Relaxed structures: Sn5Ge5Si6

In Sn5Ge5Si6, one Ge atom in 15 (site 5 of 5) was replaced by In or Sb. All runs used one cell of 48 atoms, in which the atoms and the lattice relaxed.

Sn5Ge5Si6 (P3m1), relaxed in r2SCAN:
{"group": "P3m1", "cell": {"a": 4.128, "c": 27.451}, "sites": [["Ge", "1b", "1/3", "2/3", 0.1085], ["Ge", "1b", "1/3", "2/3", 0.5165], ["Ge", "1c", "2/3", "1/3", 0.1375], ["Ge", "1c", "2/3", "1/3", 0.4884], ["Ge", "1c", "2/3", "1/3", 0.9933], ["Si", "1b", "1/3", "2/3", 0.0201], ["Si", "1b", "1/3", "2/3", 0.251], ["Si", "1b", "1/3", "2/3", 0.8625], ["Si", "1c", "2/3", "1/3", 0.226], ["Si", "1c", "2/3", "1/3", 0.6476], ["Si", "1c", "2/3", "1/3", 0.7335], ["Sn", "1b", "1/3", "2/3", 0.3455], ["Sn", "1b", "1/3", "2/3", 0.6135], ["Sn", "1b", "1/3", "2/3", 0.7677], ["Sn", "1c", "2/3", "1/3", 0.3923], ["Sn", "1c", "2/3", "1/3", 0.8962]]}

Sn5Ge5Si6 (P3m1), relaxed in PBEsol:
{"group": "P3m1", "cell": {"a": 4.108, "c": 27.407}, "sites": [["Ge", "1b", "1/3", "2/3", 0.1086], ["Ge", "1b", "1/3", "2/3", 0.5167], ["Ge", "1c", "2/3", "1/3", 0.137], ["Ge", "1c", "2/3", "1/3", 0.489], ["Ge", "1c", "2/3", "1/3", 0.9942], ["Si", "1b", "1/3", "2/3", 0.0202], ["Si", "1b", "1/3", "2/3", 0.2485], ["Si", "1b", "1/3", "2/3", 0.8631], ["Si", "1c", "2/3", "1/3", 0.2254], ["Si", "1c", "2/3", "1/3", 0.6482], ["Si", "1c", "2/3", "1/3", 0.7338], ["Sn", "1b", "1/3", "2/3", 0.343], ["Sn", "1b", "1/3", "2/3", 0.6136], ["Sn", "1b", "1/3", "2/3", 0.7687], ["Sn", "1c", "2/3", "1/3", 0.3928], ["Sn", "1c", "2/3", "1/3", 0.8973]]}

Sn5Ge5Si6 (P3m1), relaxed in r2SCAN+D3(BJ):
{"group": "P3m1", "cell": {"a": 4.111, "c": 27.349}, "sites": [["Ge", "1b", "1/3", "2/3", 0.4834], ["Ge", "1b", "1/3", "2/3", 0.8916], ["Ge", "1c", "2/3", "1/3", 0.0068], ["Ge", "1c", "2/3", "1/3", 0.5114], ["Ge", "1c", "2/3", "1/3", 0.8627], ["Si", "1b", "1/3", "2/3", 0.1376], ["Si", "1b", "1/3", "2/3", 0.749], ["Si", "1b", "1/3", "2/3", 0.98], ["Si", "1c", "2/3", "1/3", 0.2665], ["Si", "1c", "2/3", "1/3", 0.3524], ["Si", "1c", "2/3", "1/3", 0.7741], ["Sn", "1b", "1/3", "2/3", 0.2323], ["Sn", "1b", "1/3", "2/3", 0.3865], ["Sn", "1b", "1/3", "2/3", 0.6545], ["Sn", "1c", "2/3", "1/3", 0.1038], ["Sn", "1c", "2/3", "1/3", 0.6075]]}

Sn5Ge5Si6 (P3m1), relaxed in PBE0:
{"group": "P3m1", "cell": {"a": 4.122, "c": 27.402}, "sites": [["Ge", "1b", "1/3", "2/3", 0.4832], ["Ge", "1b", "1/3", "2/3", 0.8914], ["Ge", "1c", "2/3", "1/3", 0.007], ["Ge", "1c", "2/3", "1/3", 0.5111], ["Ge", "1c", "2/3", "1/3", 0.8626], ["Si", "1b", "1/3", "2/3", 0.1376], ["Si", "1b", "1/3", "2/3", 0.7494], ["Si", "1b", "1/3", "2/3", 0.98], ["Si", "1c", "2/3", "1/3", 0.2663], ["Si", "1c", "2/3", "1/3", 0.3524], ["Si", "1c", "2/3", "1/3", 0.774], ["Sn", "1b", "1/3", "2/3", 0.2324], ["Sn", "1b", "1/3", "2/3", 0.3861], ["Sn", "1b", "1/3", "2/3", 0.6549], ["Sn", "1c", "2/3", "1/3", 0.104], ["Sn", "1c", "2/3", "1/3", 0.6074]]}

Sn5Ge5Si6 (P3m1), relaxed in HSE06:
{"group": "P3m1", "cell": {"a": 4.126, "c": 27.425}, "sites": [["Ge", "1b", "1/3", "2/3", 0.4832], ["Ge", "1b", "1/3", "2/3", 0.8915], ["Ge", "1c", "2/3", "1/3", 0.0069], ["Ge", "1c", "2/3", "1/3", 0.5113], ["Ge", "1c", "2/3", "1/3", 0.8626], ["Si", "1b", "1/3", "2/3", 0.1376], ["Si", "1b", "1/3", "2/3", 0.7493], ["Si", "1b", "1/3", "2/3", 0.9801], ["Si", "1c", "2/3", "1/3", 0.2664], ["Si", "1c", "2/3", "1/3", 0.3524], ["Si", "1c", "2/3", "1/3", 0.7739], ["Sn", "1b", "1/3", "2/3", 0.2324], ["Sn", "1b", "1/3", "2/3", 0.3861], ["Sn", "1b", "1/3", "2/3", 0.6548], ["Sn", "1c", "2/3", "1/3", 0.1041], ["Sn", "1c", "2/3", "1/3", 0.6075]]}

In substituting for Ge (site 5 of 5) in Sn5Ge5Si6 (P3m1), 1 in 15, relaxed in r2SCAN:
{"group": "P31m", "cell": {"a": 7.157, "c": 27.603}, "sites": [["Ge", "1a", 0, 0, 0.5112], ["Ge", "1a", 0, 0, 0.8639], ["Ge", "2b", "1/3", "2/3", 0.0056], ["Ge", "2b", "1/3", "2/3", 0.5112], ["Ge", "2b", "1/3", "2/3", 0.861], ["Ge", "3c", 0, 0.6612, 0.8915], ["Ge", "3c", 0, 0.667, 0.4832], ["In", "1a", 0, 0, 0.0055], ["Si", "1a", 0, 0, 0.2663], ["Si", "1a", 0, 0, 0.3517], ["Si", "1a", 0, 0, 0.7751], ["Si", "2b", "1/3", "2/3", 0.2681], ["Si", "2b", "1/3", "2/3", 0.3531], ["Si", "2b", "1/3", "2/3", 0.7733], ["Si", "3c", 0, 0.6494, 0.9792], ["Si", "3c", 0, 0.6653, 0.1386], ["Si", "3c", 0, 0.6675, 0.7492], ["Sn", "1a", 0, 0, 0.1062], ["Sn", "1a", 0, 0, 0.6067], ["Sn", "2b", "1/3", "2/3", 0.103], ["Sn", "2b", "1/3", "2/3", 0.6069], ["Sn", "3c", 0, 0.6636, 0.2326], ["Sn", "3c", 0, 0.6673, 0.6551], ["Sn", "3c", 0, 0.6677, 0.3867]]}

In substituting for Ge (site 5 of 5) in Sn5Ge5Si6 (P3m1), 1 in 15, relaxed in PBEsol:
{"group": "P31m", "cell": {"a": 7.134, "c": 27.526}, "sites": [["Ge", "1a", 0, 0, 0.5109], ["Ge", "1a", 0, 0, 0.8643], ["Ge", "2b", "1/3", "2/3", 0.0054], ["Ge", "2b", "1/3", "2/3", 0.5109], ["Ge", "2b", "1/3", "2/3", 0.8613], ["Ge", "3c", 0, 0.6615, 0.8917], ["Ge", "3c", 0, 0.667, 0.483], ["In", "1a", 0, 0, 0.0052], ["Si", "1a", 0, 0, 0.2658], ["Si", "1a", 0, 0, 0.3513], ["Si", "1a", 0, 0, 0.7755], ["Si", "2b", "1/3", "2/3", 0.2678], ["Si", "2b", "1/3", "2/3", 0.3529], ["Si", "2b", "1/3", "2/3", 0.7735], ["Si", "3c", 0, 0.6499, 0.9795], ["Si", "3c", 0, 0.6652, 0.1384], ["Si", "3c", 0, 0.6676, 0.75], ["Sn", "1a", 0, 0, 0.1059], ["Sn", "1a", 0, 0, 0.6064], ["Sn", "2b", "1/3", "2/3", 0.1027], ["Sn", "2b", "1/3", "2/3", 0.6067], ["Sn", "3c", 0, 0.6634, 0.2323], ["Sn", "3c", 0, 0.6675, 0.6559], ["Sn", "3c", 0, 0.6679, 0.3866]]}

In substituting for Ge (site 5 of 5) in Sn5Ge5Si6 (P3m1), 1 in 15, relaxed in r2SCAN+D3(BJ):
{"group": "P31m", "cell": {"a": 7.127, "c": 27.505}, "sites": [["Ge", "1a", 0, 0, 0.1359], ["Ge", "1a", 0, 0, 0.4889], ["Ge", "2b", "1/3", "2/3", 0.1388], ["Ge", "2b", "1/3", "2/3", 0.4889], ["Ge", "2b", "1/3", "2/3", 0.9943], ["Ge", "3c", 0, 0.333, 0.5168], ["Ge", "3c", 0, 0.3388, 0.1084], ["In", "1a", 0, 0, 0.9945], ["Si", "1a", 0, 0, 0.2247], ["Si", "1a", 0, 0, 0.6483], ["Si", "1a", 0, 0, 0.7338], ["Si", "2b", "1/3", "2/3", 0.2265], ["Si", "2b", "1/3", "2/3", 0.6469], ["Si", "2b", "1/3", "2/3", 0.7319], ["Si", "3c", 0, 0.3326, 0.2508], ["Si", "3c", 0, 0.3347, 0.8613], ["Si", "3c", 0, 0.3506, 0.0206], ["Sn", "1a", 0, 0, 0.3936], ["Sn", "1a", 0, 0, 0.8938], ["Sn", "2b", "1/3", "2/3", 0.3933], ["Sn", "2b", "1/3", "2/3", 0.897], ["Sn", "3c", 0, 0.3323, 0.6132], ["Sn", "3c", 0, 0.3326, 0.3449], ["Sn", "3c", 0, 0.3364, 0.7675]]}

In substituting for Ge (site 5 of 5) in Sn5Ge5Si6 (P3m1), 1 in 15, relaxed in HSE06:
{"group": "P31m", "cell": {"a": 7.156, "c": 27.579}, "sites": [["Ge", "1a", 0, 0, 0.1362], ["Ge", "1a", 0, 0, 0.489], ["Ge", "2b", "1/3", "2/3", 0.139], ["Ge", "2b", "1/3", "2/3", 0.489], ["Ge", "2b", "1/3", "2/3", 0.9942], ["Ge", "3c", 0, 0.333, 0.517], ["Ge", "3c", 0, 0.3386, 0.1085], ["In", "1a", 0, 0, 0.994], ["Si", "1a", 0, 0, 0.225], ["Si", "1a", 0, 0, 0.6483], ["Si", "1a", 0, 0, 0.7339], ["Si", "2b", "1/3", "2/3", 0.2269], ["Si", "2b", "1/3", "2/3", 0.6469], ["Si", "2b", "1/3", "2/3", 0.732], ["Si", "3c", 0, 0.3325, 0.2507], ["Si", "3c", 0, 0.3348, 0.8612], ["Si", "3c", 0, 0.3502, 0.0206], ["Sn", "1a", 0, 0, 0.3934], ["Sn", "1a", 0, 0, 0.8933], ["Sn", "2b", "1/3", "2/3", 0.3931], ["Sn", "2b", "1/3", "2/3", 0.8967], ["Sn", "3c", 0, 0.3323, 0.6136], ["Sn", "3c", 0, 0.3326, 0.3449], ["Sn", "3c", 0, 0.3363, 0.7672]]}

Sb substituting for Ge (site 5 of 5) in Sn5Ge5Si6 (P3m1), 1 in 15, spin-polarized, relaxed in r2SCAN:
{"group": "P31m", "cell": {"a": 7.191, "c": 27.442}, "sites": [["Ge", "1a", 0, 0, 0.1366], ["Ge", "1a", 0, 0, 0.4882], ["Ge", "2b", "1/3", "2/3", 0.1389], ["Ge", "2b", "1/3", "2/3", 0.4881], ["Ge", "2b", "1/3", "2/3", 0.9935], ["Ge", "3c", 0, 0.3333, 0.516], ["Ge", "3c", 0, 0.3376, 0.1104], ["Sb", "1a", 0, 0, 0.9948], ["Si", "1a", 0, 0, 0.2259], ["Si", "1a", 0, 0, 0.6472], ["Si", "1a", 0, 0, 0.7333], ["Si", "2b", "1/3", "2/3", 0.2273], ["Si", "2b", "1/3", "2/3", 0.6466], ["Si", "2b", "1/3", "2/3", 0.7325], ["Si", "3c", 0, 0.3327, 0.251], ["Si", "3c", 0, 0.3376, 0.8617], ["Si", "3c", 0, 0.3581, 0.0226], ["Sn", "1a", 0, 0, 0.3921], ["Sn", "1a", 0, 0, 0.891], ["Sn", "2b", "1/3", "2/3", 0.3917], ["Sn", "2b", "1/3", "2/3", 0.8964], ["Sn", "3c", 0, 0.3327, 0.3457], ["Sn", "3c", 0, 0.333, 0.613], ["Sn", "3c", 0, 0.3345, 0.7666]]}

Sb substituting for Ge (site 5 of 5) in Sn5Ge5Si6 (P3m1), 1 in 15, spin-polarized, relaxed in PBEsol:
{"group": "P31m", "cell": {"a": 7.159, "c": 27.395}, "sites": [["Ge", "1a", 0, 0, 0.1368], ["Ge", "1a", 0, 0, 0.4891], ["Ge", "2b", "1/3", "2/3", 0.1389], ["Ge", "2b", "1/3", "2/3", 0.4887], ["Ge", "2b", "1/3", "2/3", 0.9937], ["Ge", "3c", 0, 0.3335, 0.5164], ["Ge", "3c", 0, 0.3364, 0.1108], ["Sb", "1a", 0, 0, 0.9946], ["Si", "1a", 0, 0, 0.2257], ["Si", "1a", 0, 0, 0.6475], ["Si", "1a", 0, 0, 0.7336], ["Si", "2b", "1/3", "2/3", 0.2271], ["Si", "2b", "1/3", "2/3", 0.6469], ["Si", "2b", "1/3", "2/3", 0.7327], ["Si", "3c", 0, 0.3327, 0.2492], ["Si", "3c", 0, 0.3383, 0.8617], ["Si", "3c", 0, 0.3562, 0.0228], ["Sn", "1a", 0, 0, 0.3929], ["Sn", "1a", 0, 0, 0.8908], ["Sn", "2b", "1/3", "2/3", 0.3923], ["Sn", "2b", "1/3", "2/3", 0.8968], ["Sn", "3c", 0, 0.3322, 0.344], ["Sn", "3c", 0, 0.3329, 0.6133], ["Sn", "3c", 0, 0.3347, 0.7668]]}

Sb substituting for Ge (site 5 of 5) in Sn5Ge5Si6 (P3m1), 1 in 15, spin-polarized, relaxed in r2SCAN+D3(BJ):
{"group": "P31m", "cell": {"a": 7.161, "c": 27.337}, "sites": [["Ge", "1a", 0, 0, 0.1363], ["Ge", "1a", 0, 0, 0.4884], ["Ge", "2b", "1/3", "2/3", 0.1387], ["Ge", "2b", "1/3", "2/3", 0.4882], ["Ge", "2b", "1/3", "2/3", 0.9934], ["Ge", "3c", 0, 0.3333, 0.516], ["Ge", "3c", 0, 0.3376, 0.1102], ["Sb", "1a", 0, 0, 0.9949], ["Si", "1a", 0, 0, 0.2257], ["Si", "1a", 0, 0, 0.6472], ["Si", "1a", 0, 0, 0.7334], ["Si", "2b", "1/3", "2/3", 0.2272], ["Si", "2b", "1/3", "2/3", 0.6466], ["Si", "2b", "1/3", "2/3", 0.7326], ["Si", "3c", 0, 0.3327, 0.2511], ["Si", "3c", 0, 0.3376, 0.8617], ["Si", "3c", 0, 0.3582, 0.0224], ["Sn", "1a", 0, 0, 0.3923], ["Sn", "1a", 0, 0, 0.8911], ["Sn", "2b", "1/3", "2/3", 0.3919], ["Sn", "2b", "1/3", "2/3", 0.8965], ["Sn", "3c", 0, 0.3327, 0.3457], ["Sn", "3c", 0, 0.333, 0.613], ["Sn", "3c", 0, 0.3345, 0.7667]]}
